Relaxed structures: TaC

In TaC, a fraction x of the Ta atoms was replaced by Zr. Every composition used one cell of 6 atoms with 3 of these sites, and the atoms and the lattice relaxed.

TaC (I4/mmm), relaxed in PBEsol (VASP):
{"group": "I4/mmm", "cell": {"a": 3.141, "c": 4.446}, "sites": [["C", "2b", 0, 0, 0.5], ["Ta", "2a", 0, 0, 0]]}

ZrTa2C3 (Immm), relaxed in PBEsol (VASP):
{"group": "Immm", "cell": {"a": 3.185, "b": 4.515, "c": 9.574}, "sites": [["C", "2d", 0, 0.5, 0], ["C", "4j", 0, 0.5, 0.3276], ["Ta", "4i", 0, 0, 0.3346], ["Zr", "2a", 0, 0, 0]]}

Zr2TaC3 (Immm), relaxed in PBEsol (VASP):
{"group": "Immm", "cell": {"a": 3.241, "b": 4.585, "c": 9.742}, "sites": [["C", "2b", 0, 0.5, 0.5], ["C", "4j", 0, 0.5, 0.1598], ["Ta", "2c", 0, 0, 0.5], ["Zr", "4i", 0, 0, 0.1672]]}
